Relaxed structures: CdO

The amount of Ag in strained CdO was varied, by putting it in place of one Cd atom in cells of 36, 16 and 8 atoms. In each cell the atoms and the lattice normal to the strained plane relaxed.

CdO (P63mc), under -1% of biaxial strain in the (0001) plane, relaxed in PBE (ABINIT):
{"group": "P6_3mc", "cell": {"a": 3.601, "c": 5.945}, "sites": [["Cd", "2b", "1/3", "2/3", 0.4966], ["O", "2b", "1/3", "2/3", 0.1231]]}

Ag substituting for Cd in CdO (P63mc), under -1% of biaxial strain in the (0001) plane, 5.56% Ag, spin-polarized, relaxed in PBEsol (VASP):
{"group": "R3m", "cell": {"a": 10.804, "c": 17.329}, "sites": [["Ag", "3a", 0, 0, 0.945], ["Cd", "3a", 0, 0, 0.2763], ["Cd", "3a", 0, 0, 0.6093], ["Cd", "9b", 0.1103, 0.2206, 0.7778], ["Cd", "9b", 0.1109, 0.5555, 0.7778], ["Cd", "9b", 0.111, 0.2221, 0.4434], ["Cd", "18c", 0.0013, 0.334, 0.6112], ["O", "3a", 0, 0, 0.0746], ["O", "3a", 0, 0, 0.4039], ["O", "3a", 0, 0, 0.7363], ["O", "9b", 0.1096, 0.5548, 0.9055], ["O", "9b", 0.1106, 0.5553, 0.2374], ["O", "9b", 0.111, 0.5555, 0.5713], ["O", "18c", 0.0001, 0.3339, 0.4049]]}

Ag substituting for Cd in CdO (P63mc), under -1% of biaxial strain in the (0001) plane, 12.5% Ag, spin-polarized, relaxed in PBEsol (VASP):
16
Lattice="-1.8164 3.1097 -5.7686 1.7849 -3.1279 -5.7686 -7.2026 0 -0.0189" pbc="T T T"
O -5.423 -1.052 -9.36
O -1.833 -1.053 -9.354
Cd -5.423 1.017 -8.661
Ag -1.829 1.023 -8.653
O -3.621 -2.08 -6.46
O -0.015 -2.088 -6.492
O -5.412 1.022 -6.461
O -1.815 1.032 -6.421
Cd -5.436 -1.059 -5.767
Cd -1.808 -1.054 -5.788
Cd -7.214 2.073 -5.802
Cd -3.617 2.08 -5.788
O -1.813 -1.052 -3.585
O -5.4 -1.039 -3.564
Cd -5.416 1.041 -2.893
Cd -1.811 1.033 -2.923

Ag substituting for Cd in CdO (P63mc), under -1% of biaxial strain in the (0001) plane, 25% Ag, relaxed in PBEsol (VASP):
8
Lattice="3.6013 0 0 -1.8006 -3.1188 0 0 0 -11.3261" pbc="T T T"
O 1.801 -1.04 -9.164
Cd 0 -2.079 -8.522
O 0 -2.079 -6.297
Cd 1.801 -1.04 -5.64
O 1.801 -1.04 -3.393
Ag 0 -2.079 -2.937
O 0 -2.079 -0.669
Cd 1.801 -1.04 -0.068

Ag substituting for Cd in CdO (P63mc), under -1% of biaxial strain in the (0001) plane, 25% Ag, relaxed in PBE (ABINIT):
8
Lattice="3.6013 0 0 -1.8006 -3.1188 0 0 0 -11.7852" pbc="T T T"
O 1.801 -1.04 -9.555
Cd 0 -2.079 -8.837
O 0 -2.079 -6.6
Cd 1.801 -1.04 -5.865
O 1.801 -1.04 -3.619
Ag 0 -2.079 -2.993
O 0 -2.079 -0.692
Cd 1.801 -1.04 -0.016
